Orthorhombic YMnAs from first principles

The starting structure is that of DyPtAs (P63/mmc), with Pt replaced by Mn, and Dy replaced by Y.

Method
VASP relaxed the atoms and the lattice in PBE, with PBE PAW potentials (Mn_pv, As, Y_sv), a 520 eV cutoff, Gaussian smearing of 0.1 eV and 6×4×2 k-points along the computed cell's own vectors. The spins are collinear and spin–orbit coupling is left out, so no moment has an orbital part. An atom's moment is the part within a sphere round it, so the atoms' moments needn't add up to the cell's. In a test, such moments on V to Ni lay typically 0.2 to 0.4 μB from measured ordered moments. In a test, a search of spin orders like the one below ended with antiparallel spins for three in four known antiferromagnets, and with parallel ones for seven in eight ferromagnets.

Computing times, on virtual CPUs of a shared Intel Xeon server
Method | k-points | Work | Runs | Total CPU time
PBE (VASP) | 6×4×2 | 1 cell of 24 atoms, relaxed | 13 | 14 h
A total includes any relaxation, mostly from another method's geometry, and further runs for band edges, spin states, other properties or references, whose cells and meshes can differ.

A machine-learned potential finds that the relaxed structure, once disturbed, distorts and gains about 32 meV per atom or more. The PBE formation energy is against the pure elements, each relaxed by the same method, and has no fitted corrections. In a test on known compounds, such values lay typically 0.05 eV per atom from measured enthalpies, and over 0.18 in one case of ten. It doesn't show whether the crystal is stable against other compounds.

Structure
The crystal is orthorhombic (Cmcm). Its 24-atom cell in extended XYZ format, in Å:
24
Lattice="4.0901 0 0 0 7.5047 0 0 0 15.5436" pbc="T T T"
Mn 2.045 1.153 13.353
Mn 0 2.599 2.191
Mn 0 2.599 5.581
Mn 2.045 1.153 9.963
Mn 0 4.905 13.353
Mn 2.045 6.352 2.191
Mn 2.045 6.352 5.581
Mn 0 4.905 9.963
As 2.045 1.271 5.957
As 0 2.481 9.586
As 0 2.481 13.729
As 2.045 1.271 1.815
As 0 5.023 5.957
As 2.045 6.234 9.586
As 2.045 6.234 13.729
As 0 5.023 1.815
Y 0 0 0
Y 0 0 7.772
Y 0 7.311 11.658
Y 0 0.193 3.886
Y 2.045 3.752 0
Y 2.045 3.752 7.772
Y 2.045 3.559 11.658
Y 2.045 3.946 3.886

Spin moments in μB, in the same order of atoms:
PBE: 3.16 −3.16 3.16 −3.16 −3.16 3.16 −3.16 3.16 −0.01 0.01 −0.01 0.01 0.01 −0.01 0.01 −0.01 −0.09 0.09 0.00 0.00 0.09 −0.09 0.00 0.00

Results
Net spin moment of the 24-atom cell: PBE gives 0.00 μB
Formation energy: PBE gives −0.627 eV/atom
Volume: PBE gives 19.88 Å³ per atom

In PBE the state given has antiparallel spins that cancel, and no gap or one of under 0.1 eV. Its spins started with sizes of 4 μB on Mn. The cell was doubled to hold this order. The crystal was first relaxed from a start with parallel spins, and two other patterns of signs were then tried at that geometry. The lower lay 22 meV per atom of Mn below the first state, so it was relaxed in its turn and is the one given. The first had parallel spins, with a net moment of 24.94 μB for this cell. An order that wasn't tried may lie lower. The relaxation kept the symmetry of the atoms and their starting spins. Any distortions of under 0.02 Å were then averaged out. The crystal started in the space group P63/mmc and ended in Cmcm. That change may belong to this one state at 0 K, and need not be seen in a sample.